Crystal record: Ca2Sn2Se3S (I4/mmm)

Ca2Sn2Se3S was modelled from CaSnS2 (P4/mmm) by replacing 75% of the S by Se in an ordered pattern.

Structure relaxed by r2SCAN in the program VASP. Relaxed separately: PBEsol (VASP), the machine-learned potential PET-MAD-S 1.6+D3(BJ) and WC (GPAW).

Computing times, on virtual CPUs of a shared Intel Xeon server
Method | k-points | One run
r2SCAN (VASP) | 5×5×5 | not given
PBEsol (VASP) | 5×5×5 | not given
WC (GPAW) | 5×5×5 | 3.4 min on 2 CPUs
MS2 (GPAW) | 5×5×5 | 8.9 min on 2 CPUs
B3PW91 (VASP) | 3×3×3 | not given
HSE06 (VASP) | 3×3×3 | not given
PET-MAD-S 1.6+D3(BJ) | n/a | under 1 s on 1 CPU
One run is the wall time to compute the 8-atom cell from scratch, at fixed geometry with those k-points, plus any analysis of its bands, orbitals and charges, which differs between methods. Semilocal runs correct the energies, forces and stresses of B3PW91 (VASP) and HSE06 (VASP) for a coarse k-mesh, and a single run's time leaves them out.

The formation energy's elemental references include the S8 molecule.

Property | r2SCAN | PBEsol | PET-MAD-S 1.6+D3(BJ) | WC
Formation energy (eV/atom) | −1.377 | −1.264 | −1.422 | −1.275
Volume per atom (Å³) | 26.15 | 25.31 | 25.68 | 25.29
Bulk modulus (GPa) | 55 | 56 | 56 | n/a
Shear modulus (GPa) | 31 | 30 | 30 | n/a
Debye temperature from elasticity (K) | 287 | 282 | 283 | n/a

It has no band gap in r2SCAN. It has none in HSE06 either.

At 0 K, PBEsol finds no imaginary vibration at the zone centre, though PET-MAD-S 1.6+D3(BJ) finds it unstable, with imaginary vibration at the zone centre (down to 65i cm⁻¹). Its r2SCAN energy of mixing from CaSnS2 and CaSnSe2 in the P4/mmm structure is +4 meV/atom.

The crystal is tetragonal (I4/mmm). Its primitive cell in POSCAR format:
Ca2Sn2Se3S
1.0
-4.1983 4.1983 0
-4.1983 -4.1983 0
4.1983 0 5.935
Se S Ca Sn
3 1 2 2
Direct
0.25 0.25 0.5
0.75 0.75 0.5
0 0.5 0
0.5 0 0
0 0 0
0.5 0.5 0
0.2559 0.7559 0.5117
0.7441 0.2441 0.4883

Ca has 2 S at 2.97 and 4 Se at 2.97 Å; Sn has 1 S at 2.90 and 5 Se at 2.97 to 3.04 Å.